Relaxed structures from a DFT study of F on Te's site in As2Te3 (C2/m)

They can include metastable forms and reference structures, such as a clean host or a free molecule. Learned potentials proposed many of the starting structures, and made any amorphous part.

A periodic cell (40 As, 1 F and 59 Te atoms, charge +1), relaxed in r2SCAN+rVV10:
100
Lattice="-14.6132 0 -0.0479 -6.4507 10.0542 -9.9761 -6.4507 -10.0542 -9.9761" pbc="T T T"
Te -14.845 -0.006 -19.695
As -17.383 0 -18.609
Te -12.695 -1.989 -17.123
Te -20.021 0.008 -17.134
Te -12.71 2.004 -17.122
Te -16.462 -1.998 -16.63
Te -16.464 1.997 -16.624
F -24.679 0.02 -16.348
As -18.916 -1.983 -15.65
As -11.557 -3.969 -15.603
As -11.73 0.013 -15.594
As -18.917 2.009 -15.648
As -11.569 3.991 -15.609
As -15.106 -4.002 -14.4
As -15.121 -0.006 -14.376
As -22.378 1.957 -14.355
As -15.14 3.983 -14.418
As -22.353 -1.975 -14.345
Te -10.257 -6.004 -13.363
Te -10.275 6.002 -13.366
Te -17.531 -4.016 -13.332
Te -10.192 -1.969 -13.333
Te -17.552 0.002 -13.319
Te -10.212 1.964 -13.333
Te -17.552 4.028 -13.325
Te -14.024 -6.018 -12.898
Te -21.33 -4.021 -12.929
Te -14.014 -2.006 -12.883
Te -14.027 2 -12.894
Te -21.36 4.003 -12.946
Te -14.035 6.002 -12.919
Te -21.286 0 -12.785
As -16.553 -6.008 -11.47
As -16.548 5.992 -11.471
As -9.335 -8.042 -11.429
As -9.329 -4.009 -11.405
As -16.604 -2.007 -11.413
As -9.301 -0.005 -11.372
As -16.61 1.998 -11.415
As -9.344 3.989 -11.413
As -9.337 8.011 -11.437
Te -11.877 -8.037 -10.342
Te -19.135 -6.079 -10.335
Te -11.857 -4.009 -10.323
Te -19.147 -2.047 -10.325
Te -11.852 0.006 -10.305
Te -19.15 2.059 -10.322
Te -11.869 4.018 -10.314
Te -19.125 6.092 -10.317
Te -11.878 8.032 -10.338
Te -15.645 8.066 -9.751
Te -15.652 -8.06 -9.743
Te -8.353 -6.043 -9.705
Te -15.619 -4.024 -9.694
Te -8.338 -2.024 -9.657
Te -15.644 0.007 -9.69
Te -8.34 2.032 -9.663
Te -15.617 4.031 -9.695
Te -8.356 6.033 -9.716
As -18.193 -8.019 -8.754
As -18.188 8.042 -8.76
As -10.897 -6.03 -8.609
As -18.138 -4.009 -8.572
As -10.886 -1.998 -8.594
As -18.207 0.022 -8.635
As -10.886 2.032 -8.59
As -18.128 4.056 -8.557
As -10.895 6.044 -8.601
Te -13.508 -6.023 -7.168
Te -13.504 6.04 -7.167
Te -6.166 -4.043 -7.124
Te -13.482 -1.996 -7.134
Te -6.177 0.014 -7.124
Te -13.481 2.019 -7.136
Te -6.162 4.059 -7.116
Te -17.284 -6.115 -6.683
Te -9.976 -4.042 -6.661
Te -17.276 -2.013 -6.692
Te -9.955 0.004 -6.658
Te -17.268 2.019 -6.69
Te -9.971 4.042 -6.662
Te -17.272 6.114 -6.673
As -12.416 -4.019 -5.646
As -5.101 -2.006 -5.611
As -12.388 0.013 -5.619
As -5.092 2.035 -5.605
As -12.411 4.041 -5.645
As -16.028 -4.045 -4.503
As -8.646 -2.023 -4.473
As -8.635 2.008 -4.462
As -16.005 4.027 -4.49
As -15.949 -0.008 -4.432
Te -11.069 -2.023 -3.429
Te -3.79 -0.001 -3.407
Te -11.063 2.027 -3.427
Te -14.899 -2.053 -2.966
Te -7.56 -0.008 -2.953
Te -14.899 2.031 -2.954
As -10.151 -0.013 -1.535
Te -12.717 -0.007 -0.498

A periodic cell (20 As, 1 F and 29 Te atoms, charge -1), relaxed in r2SCAN+rVV10:
50
Lattice="-0.8559 0 9.9521 7.3066 -10.0542 0.0239 7.3066 10.0542 0.0239" pbc="T T T"
Te 5.372 -2.016 0.342
Te 5.362 -6.019 0.385
Te 12.703 0.008 0.364
Te 5.322 1.984 0.386
Te 5.428 6.033 0.407
As 2.774 2.079 1.293
As 10.182 0.04 1.404
As 10.17 3.987 1.426
As 10.277 -3.926 1.531
As 2.9 -1.879 1.545
F 3.49 -0.474 2.65
Te 7.41 -0.015 2.725
Te 7.473 -4.016 2.758
Te 7.43 4.035 2.76
Te 7.363 -8.023 2.908
Te 7.457 8.092 2.899
Te 3.669 -3.987 3.419
Te 3.656 3.96 3.413
Te 10.932 -1.99 3.49
Te 10.874 1.982 3.467
As 8.412 -1.991 4.235
As 8.375 1.996 4.225
As 8.489 -6.006 4.275
As 8.498 6.022 4.264
As 1.066 0.065 4.428
As 13.396 0.016 5.562
As 5.338 -6.026 5.783
As 5.225 -1.994 5.788
As 5.199 1.988 5.779
As 5.331 6.046 5.765
Te 10.152 -4.033 6.636
Te 2.741 -2.016 6.581
Te 10.235 -0.005 6.573
Te 2.718 1.997 6.579
Te 10.159 4 6.592
Te 6.455 8.018 7.237
Te 6.424 -8.016 7.269
Te 6.286 -4.01 7.287
Te 6.205 0.007 7.295
Te 6.284 4.012 7.269
As 10.844 -1.845 8.439
As 10.859 1.876 8.424
As 3.514 -0.018 8.55
As 3.535 -4.075 8.645
As 3.641 4.138 8.639
Te 8.402 -2.027 9.642
Te 0.994 -0.016 9.617
Te 8.383 2.003 9.641
Te 8.358 -5.988 9.675
Te 8.303 5.985 9.659

A periodic cell (40 As, 1 F and 59 Te atoms, charge -1), relaxed in r2SCAN+rVV10:
100
Lattice="-14.6132 0 -0.0479 -6.4507 10.0542 -9.9761 -6.4507 -10.0542 -9.9761" pbc="T T T"
Te -14.847 0.012 -19.654
As -17.401 0.01 -18.597
F -23.948 -0.421 -17.365
Te -12.638 -1.982 -17.1
Te -20.039 0.01 -17.128
Te -12.723 2.065 -17.105
Te -16.471 -1.954 -16.63
Te -16.487 1.979 -16.626
As -11.51 -3.968 -15.564
As -18.924 -1.983 -15.637
As -18.937 2.021 -15.628
As -11.563 4.036 -15.587
As -11.857 0.054 -15.493
As -14.217 0.03 -14.533
As -15.089 -3.962 -14.42
As -22.375 -1.971 -14.382
As -22.405 1.98 -14.381
As -15.103 4.013 -14.435
Te -10.261 -6.007 -13.362
Te -17.526 -3.98 -13.36
Te -10.223 -1.962 -13.36
Te -17.429 0.015 -13.375
Te -17.538 4.008 -13.379
Te -10.261 6.026 -13.358
Te -10.247 1.998 -13.326
Te -21.336 3.985 -12.955
Te -14.024 -5.994 -12.925
Te -21.333 -3.989 -12.945
Te -13.876 -2.03 -12.851
Te -14.017 6.021 -12.944
Te -21.313 0.012 -12.799
Te -13.899 2.081 -12.843
As -16.649 -1.854 -11.568
As -16.644 1.924 -11.577
As -9.327 -8.037 -11.416
As -16.516 -5.948 -11.425
As -9.356 -3.998 -11.397
As -9.284 0.02 -11.402
As -9.351 4.023 -11.39
As -16.618 6.02 -11.394
As -9.32 8.043 -11.432
Te -11.873 -8.019 -10.351
Te -11.864 8.037 -10.36
Te -19.109 -6.033 -10.321
Te -11.86 -4.017 -10.305
Te -19.112 -2.026 -10.334
Te -11.858 0.01 -10.293
Te -19.121 2.052 -10.333
Te -11.858 4.044 -10.3
Te -19.146 6.048 -10.344
Te -15.62 8.091 -9.755
Te -15.664 -8.053 -9.734
Te -8.345 -6.024 -9.685
Te -15.575 -4.032 -9.674
Te -8.347 -2.012 -9.665
Te -15.637 0.031 -9.726
Te -8.346 2.033 -9.654
Te -15.626 4.083 -9.689
Te -8.33 6.048 -9.68
As -18.226 -7.998 -8.738
As -18.153 4.084 -8.661
As -10.867 -6.079 -8.558
As -18.072 -3.976 -8.591
As -10.897 -1.999 -8.601
As -18.146 0.052 -8.649
As -10.892 2.031 -8.587
As -10.851 6.101 -8.565
As -18.093 8.246 -8.513
Te -13.516 -6.022 -7.168
Te -13.498 6.05 -7.173
Te -6.158 -4.002 -7.129
Te -13.481 -1.987 -7.106
Te -6.173 0.023 -7.114
Te -13.482 2.035 -7.101
Te -6.161 4.069 -7.096
Te -17.232 -1.996 -6.661
Te -17.233 2.027 -6.663
Te -17.263 -6.091 -6.632
Te -9.961 -4.043 -6.629
Te -9.937 0.018 -6.645
Te -9.951 4.068 -6.639
Te -17.223 6.116 -6.639
As -12.419 -4.017 -5.627
As -5.083 -1.993 -5.616
As -12.36 0.029 -5.562
As -5.076 2.045 -5.614
As -12.404 4.054 -5.623
As -16.003 -4.043 -4.502
As -8.681 -2.027 -4.467
As -8.683 2.02 -4.489
As -16.003 4.05 -4.495
As -15.948 0.015 -4.446
Te -11.123 -2.015 -3.432
Te -3.782 0.005 -3.376
Te -11.105 2.05 -3.439
Te -14.883 -2.039 -2.953
Te -7.582 0.007 -2.968
Te -14.885 2.041 -2.944
As -10.159 0.002 -1.501
Te -12.717 0.01 -0.415

A periodic cell (20 As, 1 F and 29 Te atoms, charge -1), relaxed in r2SCAN+rVV10:
50
Lattice="-0.8559 0 9.9521 7.3066 -10.0542 0.0239 7.3066 10.0542 0.0239" pbc="T T T"
Te 12.7 -0.007 0.318
Te 5.398 -6.005 0.369
Te 5.369 -2.007 0.358
Te 5.339 1.975 0.373
Te 5.388 6.003 0.39
As 2.819 -2.083 1.253
As 2.795 2.008 1.266
As 10.169 0.047 1.397
As 10.229 3.999 1.421
As 10.236 -3.977 1.488
Te 7.267 -8.049 2.773
Te 7.43 -4.021 2.761
Te 7.482 -0.006 2.757
Te 7.418 4.02 2.75
Te 7.263 8.011 2.759
Te 3.593 -3.962 3.422
Te 10.929 2.034 3.439
Te 3.597 3.929 3.436
Te 10.947 -2.042 3.477
As 8.412 -6.057 4.226
F 4.342 -0.372 4.189
As 8.442 2.034 4.237
As 8.413 6.035 4.22
As 8.44 -2.034 4.253
As 0.78 -0.028 4.284
As 4.985 -1.667 5.31
As 13.098 -0.007 5.503
As 5.04 6.065 5.642
As 5.309 -6.012 5.736
As 5.203 2.106 5.725
Te 2.707 -1.984 6.58
Te 10.05 0.01 6.642
Te 2.736 2 6.594
Te 10.127 4.042 6.603
Te 9.948 -4.063 6.688
Te 6.163 0.022 7.094
Te 6.235 7.998 7.105
Te 6.318 -8.066 7.172
Te 6.252 -4.04 7.231
Te 6.196 4.12 7.22
As 10.798 -1.86 8.442
As 3.559 -0.007 8.405
As 10.866 1.9 8.421
As 3.776 -4.051 8.525
As 3.629 4.076 8.614
Te 1.015 -0.033 9.488
Te 8.353 6.043 9.637
Te 8.337 -6.072 9.686
Te 8.342 -2.032 9.7
Te 8.384 2.034 9.664

A periodic cell (40 As, 1 F and 59 Te atoms, charge -1), relaxed in r2SCAN+rVV10:
100
Lattice="-14.6132 0 -0.0479 -6.4507 10.0542 -9.9761 -6.4507 -10.0542 -9.9761" pbc="T T T"
Te -14.862 -0.013 -19.687
As -17.406 0.007 -18.603
Te -20.023 0.004 -17.163
Te -12.744 -2.043 -17.133
Te -12.78 2.043 -17.145
Te -16.504 -1.996 -16.633
Te -16.502 1.981 -16.634
F -23.277 -0.363 -15.828
As -18.955 -2.005 -15.657
As -18.957 2.022 -15.673
As -11.578 -3.996 -15.616
As -11.922 0.012 -15.557
As -11.624 4.023 -15.64
As -22.563 -1.7 -14.75
As -14.276 -0.015 -14.576
As -15.145 -4.006 -14.438
As -22.434 2.046 -14.427
As -15.154 3.951 -14.45
Te -10.219 -6.029 -13.398
Te -17.571 -4.036 -13.362
Te -10.248 -1.978 -13.405
Te -17.46 -0.016 -13.396
Te -10.272 1.992 -13.371
Te -17.568 4.013 -13.354
Te -10.308 6.021 -13.379
Te -21.368 0.034 -12.967
Te -21.38 4.032 -12.963
Te -14.059 -6.024 -12.931
Te -21.341 -4.057 -12.93
Te -13.924 -2.069 -12.891
Te -13.947 2.034 -12.879
Te -14.056 5.973 -12.933
As -16.681 -1.909 -11.595
As -16.688 1.868 -11.595
As -9.236 -4.01 -11.513
As -9.305 0.002 -11.5
As -9.349 -8.056 -11.447
As -16.538 -6.006 -11.438
As -9.396 3.995 -11.424
As -16.533 5.947 -11.438
As -9.367 8.019 -11.433
Te -11.887 -8.044 -10.368
Te -11.868 -4.042 -10.358
Te -19.161 -2.055 -10.398
Te -11.87 -0.009 -10.352
Te -19.169 2.044 -10.382
Te -19.151 -6.11 -10.339
Te -11.89 4.015 -10.304
Te -19.128 6.083 -10.323
Te -11.898 8.031 -10.343
Te -15.685 -0.011 -9.761
Te -15.687 -8.089 -9.744
Te -8.37 -6.039 -9.727
Te -15.63 -4.048 -9.698
Te -8.346 -2.02 -9.745
Te -8.365 2.014 -9.721
Te -15.615 4.024 -9.701
Te -8.376 6.029 -9.717
Te -15.665 8.059 -9.747
As -18.231 -8.026 -8.722
As -18.136 -3.992 -8.651
As -10.904 -2.051 -8.702
As -18.208 0.011 -8.687
As -18.201 7.999 -8.72
As -10.886 -6.037 -8.623
As -10.896 1.995 -8.624
As -18.127 3.988 -8.628
As -10.895 6.074 -8.571
Te -13.549 -6.028 -7.21
Te -6.22 -4.022 -7.17
Te -13.508 -2.005 -7.164
Te -6.231 0.012 -7.175
Te -6.187 4.034 -7.155
Te -13.533 6.024 -7.18
Te -13.49 1.988 -7.148
Te -17.337 -6.091 -6.687
Te -9.994 -4.054 -6.681
Te -17.312 -2.009 -6.737
Te -9.949 -0.014 -6.673
Te -17.299 1.986 -6.74
Te -9.989 4.034 -6.666
Te -17.296 6.077 -6.69
As -12.451 -4.029 -5.698
As -5.149 -2.005 -5.677
As -5.121 2.02 -5.662
As -12.436 4.018 -5.662
As -12.376 -0.018 -5.63
As -16.045 -4.026 -4.495
As -8.67 -2.036 -4.478
As -8.691 1.973 -4.492
As -15.94 -0.02 -4.428
As -15.903 4.03 -4.434
Te -11.094 -2.046 -3.455
Te -3.79 -0.009 -3.415
Te -11.103 2.011 -3.44
Te -14.905 -2.057 -2.959
Te -7.587 -0.025 -2.968
Te -14.892 1.978 -2.936
As -10.205 -0.033 -1.531
Te -12.746 -0.025 -0.483

A periodic cell (20 As, 1 F and 29 Te atoms, charge +1), relaxed in HSE06:
50
Lattice="-0.8559 0 9.9521 7.3066 -10.0542 0.0239 7.3066 10.0542 0.0239" pbc="T T T"
Te 5.396 -2.021 0.341
Te 5.401 2.025 0.34
Te 5.411 -6.02 0.368
Te 12.707 -0.001 0.362
Te 5.412 6.021 0.363
As 2.868 -2.077 1.239
As 2.875 2.076 1.237
As 10.187 -0.002 1.403
As 10.271 -4.016 1.528
As 10.269 4.014 1.53
Te 7.365 -8.032 2.67
Te 7.498 -4.024 2.713
Te 7.514 -0.002 2.714
Te 7.495 4.019 2.71
Te 7.36 8.032 2.668
Te 3.598 -3.953 3.374
Te 10.948 -2.043 3.424
Te 10.947 2.039 3.425
Te 3.603 3.951 3.369
F 2.561 -0.005 3.684
As 8.433 -6.065 4.173
As 8.471 -2.013 4.2
As 0.845 -0.001 4.174
As 8.47 2.008 4.2
As 8.426 6.061 4.171
As 5.328 -6.034 5.784
As 12.584 0.001 5.829
As 5.44 1.994 5.847
As 5.327 6.037 5.781
As 5.44 -1.997 5.851
Te 10.171 -4.063 6.63
Te 2.952 -2.002 6.581
Te 10.126 0.001 6.645
Te 2.952 2 6.576
Te 10.17 4.062 6.631
Te 6.307 -8.043 7.245
Te 6.307 8.043 7.243
Te 6.332 -4.052 7.327
Te 6.331 4.05 7.322
Te 6.393 -0.002 7.374
As 3.628 -4.037 8.501
As 3.643 -0.001 8.543
As 3.629 4.037 8.496
As 10.922 -2.016 8.623
As 10.922 2.02 8.624
Te 1.12 -0.002 9.47
Te 8.422 -6.052 9.619
Te 8.421 6.047 9.621
Te 8.433 -2.032 9.688
Te 8.434 2.03 9.69

A periodic cell (20 As, 1 F and 29 Te atoms, net moment 1 μB), relaxed in HSE06:
50
Lattice="-0.8559 0 9.9521 7.3066 -10.0542 0.0239 7.3066 10.0542 0.0239" pbc="T T T"
Te 12.768 0.011 0.321
Te 5.364 -5.982 0.363
Te 5.365 -2.01 0.383
Te 5.354 1.987 0.374
Te 5.451 5.969 0.379
As 2.843 2.065 1.274
As 10.172 4.132 1.406
As 10.313 -4.027 1.499
As 2.927 -1.804 1.538
As 10.307 0.036 1.472
F 3.432 -0.458 2.678
Te 7.314 -8.039 2.752
Te 7.548 -3.992 2.786
Te 7.643 -0.018 2.813
Te 7.527 3.996 2.817
Te 7.371 8.077 2.757
Te 3.617 -3.938 3.442
Te 11.09 -2.074 3.441
Te 3.613 3.905 3.437
Te 11.075 2.008 3.467
As 8.445 -6.055 4.219
As 8.452 6.068 4.236
As 8.619 -2.025 4.285
As 8.615 2.008 4.29
As 0.355 0.026 4.408
As 5.207 -5.976 5.728
As 12.478 0.034 5.651
As 5.227 5.995 5.729
As 5.281 -2.006 5.824
As 5.312 1.963 5.813
Te 2.799 -1.998 6.621
Te 2.839 1.952 6.582
Te 10.081 4.034 6.637
Te 10.101 -4.078 6.663
Te 9.964 -0.025 6.77
Te 6.225 -8.035 7.1
Te 6.249 8.056 7.085
Te 6.257 -4.026 7.279
Te 6.259 -0.031 7.349
Te 6.285 4.004 7.272
As 10.901 -1.924 8.547
As 3.548 0.005 8.539
As 3.535 -3.946 8.61
As 10.907 2.06 8.589
As 3.668 4.042 8.566
Te 1.059 -0.006 9.57
Te 8.429 -6.042 9.668
Te 8.478 -2.027 9.737
Te 8.344 6.024 9.665
Te 8.455 2.005 9.751

A periodic cell (20 As, 1 F and 29 Te atoms, charge -1), relaxed in HSE06:
50
Lattice="-0.8559 0 9.9521 7.3066 -10.0542 0.0239 7.3066 10.0542 0.0239" pbc="T T T"
Te 5.319 -2.055 0.221
Te 12.721 -0.034 0.349
Te 5.415 -6.104 0.428
Te 5.163 1.978 0.383
Te 5.351 6.008 0.504
As 2.866 -2.237 1.252
As 10.231 0.031 1.411
As 2.612 2.189 1.429
As 10.196 3.911 1.385
As 10.163 -3.874 1.48
Te 7.329 -3.927 2.613
Te 7.48 0.039 2.614
Te 7.433 3.949 2.73
Te 7.268 -7.999 2.897
Te 7.435 7.974 3.085
Te 3.641 -4.084 3.336
Te 10.938 1.99 3.386
Te 3.418 4.002 3.441
Te 10.836 -2.018 3.462
As 8.309 -1.978 4.139
As 8.206 -5.936 4.17
F 4.429 -0.366 4.151
As 8.441 1.973 4.182
As 8.511 5.881 4.278
As 1.407 -0.292 4.624
As 4.95 -1.612 5.326
As 13.676 -0.075 5.516
As 5.484 -6.107 5.821
As 5.154 2.152 5.771
As 5.386 6.044 5.859
Te 2.515 -1.945 6.397
Te 10.353 -0.069 6.535
Te 10.279 3.925 6.54
Te 10.195 -4.044 6.623
Te 2.656 2.093 6.589
Te 6.1 0.061 7.049
Te 6.503 -8.118 7.263
Te 6.217 -4.063 7.323
Te 6.47 8.001 7.318
Te 6.233 4.023 7.377
As 10.921 1.782 8.368
As 10.863 -1.868 8.454
As 3.321 0.23 8.487
As 3.849 -4.266 8.644
As 3.552 4.175 8.721
Te 8.411 -1.996 9.607
Te 0.927 -0.006 9.617
Te 8.471 1.945 9.563
Te 8.344 5.953 9.642
Te 8.278 -5.978 9.697

A periodic cell (20 As, 1 F and 29 Te atoms, charge +1), relaxed in DD-RSH-CAM:
50
Lattice="-0.8559 0 9.9521 7.3066 -10.0542 0.0239 7.3066 10.0542 0.0239" pbc="T T T"
Te 5.412 2.028 0.35
Te 5.426 -6.018 0.379
Te 5.406 -2.023 0.351
Te 12.722 -0.001 0.368
Te 5.425 6.017 0.372
As 2.854 -2.077 1.247
As 2.861 2.075 1.245
As 10.178 -0.002 1.411
As 10.252 -4.025 1.523
As 10.251 4.023 1.526
Te 7.365 -8.033 2.659
Te 7.496 -4.024 2.708
Te 7.514 -0.002 2.708
Te 7.492 4.019 2.705
Te 7.361 8.034 2.658
Te 3.602 -3.945 3.384
Te 10.956 -2.04 3.429
Te 10.955 2.035 3.429
Te 3.608 3.942 3.379
F 2.534 -0.004 3.692
As 8.427 -6.066 4.186
As 8.469 -2.011 4.213
As 0.834 0 4.183
As 8.468 2.005 4.214
As 8.419 6.063 4.184
As 5.337 -6.039 5.767
As 5.453 -1.999 5.839
As 12.582 0.001 5.814
As 5.453 1.996 5.837
As 5.336 6.042 5.763
Te 10.171 -4.062 6.619
Te 2.951 -1.996 6.574
Te 10.112 0.001 6.646
Te 2.951 1.995 6.568
Te 10.17 4.062 6.618
Te 6.311 -8.044 7.248
Te 6.309 8.044 7.246
Te 6.343 -4.053 7.334
Te 6.342 4.052 7.327
Te 6.4 -0.003 7.384
As 3.639 -4.036 8.502
As 3.656 0 8.542
As 3.641 4.035 8.497
As 10.933 -2.019 8.618
As 10.933 2.024 8.62
Te 1.109 -0.003 9.464
Te 8.404 -6.046 9.612
Te 8.402 6.041 9.612
Te 8.42 -2.036 9.683
Te 8.421 2.034 9.685

A periodic cell (20 As, 1 F and 29 Te atoms, net moment 1 μB), relaxed in DD-RSH-CAM:
50
Lattice="-0.8559 0 9.9521 7.3066 -10.0542 0.0239 7.3066 10.0542 0.0239" pbc="T T T"
Te 5.369 -5.961 0.346
Te 12.788 0.007 0.303
Te 5.464 5.959 0.35
Te 5.399 -2.011 0.366
Te 5.371 1.975 0.381
As 2.835 2.061 1.27
As 10.143 4.136 1.388
As 10.301 -4.045 1.492
As 10.306 0.021 1.483
As 2.952 -1.792 1.561
F 3.484 -0.493 2.653
Te 7.323 -8.017 2.75
Te 7.599 -3.989 2.844
Te 7.409 8.086 2.759
Te 7.7 -0.022 2.894
Te 7.57 4.002 2.873
Te 3.681 -3.934 3.432
Te 3.673 3.89 3.43
Te 11.168 -2.076 3.466
Te 11.148 2.031 3.481
As 8.5 -6.065 4.253
As 8.514 6.085 4.271
As 8.704 -2.013 4.369
As 0.301 0.044 4.414
As 8.691 2.011 4.362
As 12.387 0.055 5.6
As 5.153 -5.979 5.689
As 5.176 6.007 5.676
As 5.238 -2.002 5.776
As 5.278 1.96 5.766
Te 2.753 -1.982 6.614
Te 2.803 1.943 6.581
Te 10.025 4.057 6.639
Te 10.051 -4.097 6.67
Te 9.882 -0.025 6.773
Te 6.168 -8.031 7.09
Te 6.193 8.056 7.057
Te 6.222 -4.014 7.243
Te 6.265 3.998 7.226
Te 6.233 -0.033 7.319
As 3.566 -0.004 8.55
As 3.676 4.019 8.544
As 3.515 -3.943 8.586
As 10.919 -1.959 8.55
As 10.912 2.062 8.602
Te 1.044 -0.013 9.574
Te 8.3 6.025 9.647
Te 8.411 -6.034 9.661
Te 8.467 -2.027 9.774
Te 8.434 1.994 9.781

A periodic cell (20 As, 1 F and 29 Te atoms, charge -1), relaxed in DD-RSH-CAM:
50
Lattice="-0.8559 0 9.9521 7.3066 -10.0542 0.0239 7.3066 10.0542 0.0239" pbc="T T T"
Te 5.299 -2.024 0.25
Te 5.203 1.967 0.347
Te 5.402 -6.114 0.437
Te 12.728 -0.029 0.36
Te 5.356 6.038 0.471
As 2.81 -2.223 1.277
As 10.195 0.005 1.419
As 2.65 2.15 1.375
As 10.161 3.899 1.402
As 10.143 -3.908 1.477
Te 7.342 -3.945 2.628
Te 7.454 0.022 2.608
Te 7.401 3.972 2.682
Te 7.311 -8.065 2.948
Te 7.441 8.055 3.065
Te 3.615 -4.061 3.342
Te 10.885 1.999 3.424
Te 3.475 3.999 3.4
Te 10.827 -2.012 3.464
As 8.263 -5.965 4.181
As 8.299 -1.984 4.167
F 4.448 -0.404 4.203
As 8.373 1.99 4.176
As 8.454 5.925 4.255
As 1.434 -0.173 4.652
As 4.974 -1.673 5.345
As 13.672 -0.044 5.534
As 5.149 2.102 5.742
As 5.517 -6.059 5.84
As 5.389 6.042 5.84
Te 2.532 -1.977 6.435
Te 10.378 -0.039 6.508
Te 10.293 3.965 6.547
Te 10.19 -4.031 6.608
Te 2.634 2.067 6.565
Te 6.107 0.025 7.077
Te 6.514 -8.078 7.302
Te 6.244 -4.014 7.347
Te 6.227 3.992 7.346
Te 6.473 7.997 7.329
As 10.878 -1.86 8.443
As 10.937 1.804 8.389
As 3.362 0.109 8.462
As 3.812 -4.258 8.65
As 3.589 4.16 8.701
Te 8.395 -1.983 9.594
Te 0.929 -0.019 9.593
Te 8.444 1.944 9.556
Te 8.341 5.948 9.617
Te 8.279 -5.98 9.679

A periodic cell (20 As and 30 Te atoms), relaxed in DD-RSH-CAM:
50
Lattice="-0.8559 0 9.9521 7.3066 -10.0542 0.0239 7.3066 10.0542 0.0239" pbc="T T T"
Te 5.42 -5.994 0.337
Te 12.757 -0.002 0.307
Te 5.431 6.002 0.335
Te 5.364 -1.994 0.408
Te 5.37 1.996 0.406
As 10.231 -4.048 1.431
As 2.832 -1.979 1.422
As 10.255 -0.003 1.421
As 2.832 2.008 1.405
As 10.217 4.059 1.433
Te 7.423 -7.991 2.653
Te 7.431 7.992 2.673
Te 7.563 -3.961 2.794
Te 7.567 3.96 2.812
Te 7.652 -0.007 2.867
Te 3.654 -3.972 3.39
Te 11.137 -2.051 3.423
Te 3.514 0.003 3.424
Te 11.129 2.039 3.431
Te 3.643 3.97 3.391
As 0.999 0.007 4.126
As 8.471 -6.03 4.212
As 8.488 6.028 4.23
As 8.686 -2.013 4.327
As 8.678 2.003 4.333
As 5.154 -6.008 5.702
As 12.447 0.015 5.679
As 5.193 6.02 5.713
As 5.284 -1.986 5.808
As 5.32 1.988 5.819
Te 10.054 -4.065 6.644
Te 2.805 -1.983 6.612
Te 10.024 -0.007 6.64
Te 2.838 1.983 6.602
Te 10.021 4.058 6.65
Te 6.2 -8.027 7.126
Te 6.214 8.047 7.133
Te 6.232 -4.028 7.24
Te 6.288 -0.009 7.336
Te 6.26 4.03 7.261
As 3.573 -3.958 8.571
As 10.932 -2.033 8.57
As 3.576 0.008 8.61
As 10.933 2.051 8.601
As 3.602 3.979 8.57
Te 8.382 -6.024 9.646
Te 1.036 0.003 9.593
Te 8.429 -2.005 9.691
Te 8.423 1.998 9.701
Te 8.359 6.024 9.666

A periodic cell (20 As, 1 F and 29 Te atoms, atomic moments summing to 0.6 μB), relaxed in r2SCAN+rVV10:
50
Lattice="-0.8559 0 9.9521 7.3066 -10.0542 0.0239 7.3066 10.0542 0.0239" pbc="T T T"
Te 12.784 0.002 0.335
Te 5.381 -5.969 0.373
Te 5.385 -2.002 0.396
Te 5.367 1.97 0.403
Te 5.462 5.966 0.379
As 2.826 2.05 1.285
As 10.158 4.136 1.402
As 10.301 -4.033 1.495
As 10.287 0.035 1.467
As 2.922 -1.797 1.56
Te 7.309 -8.031 2.75
F 3.448 -0.45 2.711
Te 7.538 -3.995 2.796
Te 7.611 -0.02 2.824
Te 7.518 3.992 2.823
Te 7.382 8.074 2.75
Te 3.629 -3.939 3.439
Te 3.624 3.892 3.437
Te 11.097 -2.068 3.457
Te 11.082 2.013 3.467
As 8.443 -6.05 4.244
As 8.607 -2.015 4.311
As 8.604 1.999 4.314
As 8.45 6.061 4.256
As 0.353 0.03 4.409
As 12.494 0.047 5.641
As 5.207 -5.972 5.718
As 5.231 6.002 5.714
As 5.288 -1.986 5.771
As 5.325 1.942 5.755
Te 2.798 -1.993 6.605
Te 2.848 1.945 6.566
Te 10.066 4.045 6.641
Te 10.091 -4.095 6.664
Te 9.932 -0.022 6.773
Te 6.248 -8.022 7.12
Te 6.272 8.051 7.095
Te 6.298 3.985 7.25
Te 6.272 -4.006 7.263
Te 6.266 -0.028 7.341
As 10.915 -1.933 8.534
As 3.556 0.005 8.548
As 3.543 -3.939 8.604
As 10.919 2.056 8.588
As 3.678 4.027 8.566
Te 8.406 -6.051 9.65
Te 1.033 -0.023 9.562
Te 8.46 -2.037 9.733
Te 8.433 2.014 9.739
Te 8.322 6.057 9.658

A periodic cell (20 As, 1 F and 29 Te atoms, atomic moments summing to 0.6 μB), relaxed in r2SCAN+rVV10:
50
Lattice="-0.8559 0 9.9521 7.3066 -10.0542 0.0239 7.3066 10.0542 0.0239" pbc="T T T"
Te 5.376 -5.963 0.348
Te 12.774 0.001 0.326
Te 5.409 -2.003 0.383
Te 5.375 1.961 0.4
Te 5.469 5.953 0.359
As 2.829 2.048 1.28
As 10.14 4.142 1.389
As 10.3 -4.042 1.487
As 10.277 0.019 1.464
As 2.948 -1.789 1.569
Te 7.33 -8.027 2.75
F 3.485 -0.462 2.707
Te 7.421 8.086 2.764
Te 7.586 -3.989 2.866
Te 7.654 -0.02 2.911
Te 7.562 3.998 2.903
Te 3.689 -3.933 3.428
Te 3.674 3.89 3.423
Te 11.17 -2.06 3.459
Te 11.154 2.017 3.475
As 8.498 -6.063 4.261
As 8.524 6.081 4.286
As 8.703 -2.003 4.38
As 0.341 0.042 4.416
As 8.694 2.002 4.373
As 12.421 0.061 5.595
As 5.146 -5.987 5.693
As 5.23 -1.98 5.736
As 5.272 1.94 5.737
As 5.172 6.018 5.666
Te 2.746 -1.976 6.595
Te 2.799 1.93 6.564
Te 10.054 -4.098 6.675
Te 10.02 4.048 6.65
Te 9.882 -0.029 6.765
Te 6.181 -8.026 7.108
Te 6.206 8.049 7.068
Te 6.233 -3.994 7.206
Te 6.267 3.983 7.197
Te 6.248 -0.033 7.292
As 10.921 -1.953 8.544
As 3.684 4.008 8.537
As 3.53 -3.928 8.58
As 3.566 -0.002 8.555
As 10.911 2.049 8.604
Te 1.034 -0.019 9.571
Te 8.402 -6.045 9.663
Te 8.304 6.051 9.658
Te 8.448 -2.039 9.75
Te 8.408 2.007 9.765
